Triclinic Cd4Al3GaAs4O4 from first principles

Cd4Al3GaAs4O4 was derived from MgGaNO (Pca21) by replacing N by As, then replacing 75% of the Ga by Al in an ordered pattern, then replacing Mg by Cd.

Method
We optimised the atoms and lattice with plane-wave r2SCAN. For comparison we relaxed it with the hybrid HSE06 and PBEsol.

Computing times, on virtual CPUs of a shared Intel Xeon server
Method | k-points | One run
r2SCAN | 4×4×4 | 2.9 min on 2 CPUs
PBEsol | 4×4×4 | 3 min on 1 CPU
r2SCAN+D3(BJ)-ATM | 4×4×4 | 3.8 min on 1 CPU
DD-r2SCANH+SOC | 2×2×2 | 7.1 min on 4 CPUs
HSE06 | 3×3×3 | 3.9 min on 2 CPUs
One run is the wall time to compute the 16-atom cell from scratch, at fixed geometry with those k-points, plus any analysis of its bands, orbitals and charges, which differs between methods. One run of DD-r2SCANH+SOC leaves out the run for its permittivity. Semilocal runs correct the energies, forces and stresses of HSE06 for a coarse k-mesh, and a single run's time leaves them out.

The HSE06 k-mesh is coarse, which can put its gap about 0.05 eV off.

Structure
The crystal is triclinic (P1). Its primitive cell in extended XYZ format, in Å:
16
Lattice="6.5944 0.0053 -0.0058 0.0059 7.2091 0.0056 -0.0055 0.0047 6.3594" pbc="T T T"
As 0.651 4.6 4.203
As 5.963 2.619 0.989
As 2.66 4.59 1.015
As 3.925 2.621 4.195
O 0.495 0.914 3.833
O 6.12 6.252 0.648
O 2.825 0.962 0.647
O 3.779 6.252 3.83
Cd 0.709 0.811 6.083
Cd 5.889 6.414 2.924
Cd 2.572 0.817 2.92
Cd 4.006 6.402 6.105
Al 0.349 4.728 0.252
Al 2.96 4.733 3.422
Al 3.644 2.483 0.25
Ga 6.22 2.551 3.395

Properties
Property | Method and value
Band gap (eV) | r2SCAN gives 0.65, HSE06 gives 0.99, PBEsol gives 0.23
Formation energy (eV/atom) | r2SCAN gives −1.041, HSE06 gives −0.966, PBEsol gives −0.870
Volume per atom (Å³) | r2SCAN gives 18.90, HSE06 gives 18.99, PBEsol gives 18.72
Bulk modulus (GPa) | PBEsol gives 77

In r2SCAN the gap is indirect; the valence edge is mainly As p. The hybrid DD-r2SCANH+SOC in a DFT program disagrees on the band gap, giving 1.26 eV.

Stability
At 0 K, r2SCAN finds no imaginary vibration at the zone centre.